Crystal record: Na3ReO4 (I-42m)

Na3ReO4 was modelled from Cs3ReO4 (I-42m) by replacing Cs by Na.

r2SCAN: meta-GGA DFT (our DFT code), gave the structure
HSE06: hybrid DFT (our DFT code), at the r2SCAN geometry
PBEsol: plane-wave DFT (VASP), relaxed for itself
MACE-MPA-0: machine-learned potential, relaxed for itself

Computing times, on virtual CPUs of a shared AMD EPYC server
Method | k-points | One run
r2SCAN (our DFT code) | 5×5×5 | 18 s on 1 CPU
PBEsol (VASP) | 5×5×5 | not given
r2SCAN+D3(BJ) (our DFT code) | 5×5×5 | 9.5 s on 1 CPU
HSE06 (our DFT code) | 3×3×3 | 20 s on 1 CPU
r2SCAN0 (our DFT code) | 3×3×3 | 33 s on 1 CPU
MACE-MPA-0 | n/a | under 1 s on 1 CPU
One run is the wall time to compute the 8-atom cell from scratch, at fixed geometry with those k-points, plus any analysis of its bands, orbitals and charges, which differs between methods.

Spin-orbit coupling is left out of the properties listed below, though the crystal holds Re.

Tetragonal, I-42m (No. 121), with a = 5.644 Å, c = 7.028 Å
O 8i (0.219, 0.219, 0.431)
Na 2a (0, 0, 0), 4d (0, 1/2, 1/4)
Re 2b (0, 0, 1/2)

Na has 4 O at 2.29 to 2.38 Å; Re has 4 O at 1.81 Å.

Band gap (eV): r2SCAN gives 2.00, HSE06 gives 2.99, PBEsol gives 1.54
Formation energy (eV/atom): r2SCAN gives −1.791, PBEsol gives −1.619, MACE-MPA-0 gives −1.737
Volume per atom (Å³): r2SCAN gives 13.99, PBEsol gives 14.21, MACE-MPA-0 gives 14.69
Mean static permittivity: r2SCAN gives 8.0, PBEsol gives 9.0
Bulk modulus (GPa): PBEsol gives 45, MACE-MPA-0 gives 42
Harmonic-mean electron mass (m_e): r2SCAN gives 2.771, PBEsol gives 2.685
Harmonic-mean hole mass (m_e): r2SCAN gives 5.68

In r2SCAN the gap is indirect; the valence edge is mainly Re d and O p; the conduction edge is mainly Re d and O p. r2SCAN0 typically makes a semiconductor's gap 0.7 eV too wide. The hybrid r2SCAN0 in our DFT code disagrees on the band gap, giving 3.99 eV.

At 0 K, r2SCAN finds no imaginary vibration at the zone centre, though MACE-MPA-0 finds it unstable, with imaginary vibration in a supercell of 64 atoms (down to 62i cm⁻¹).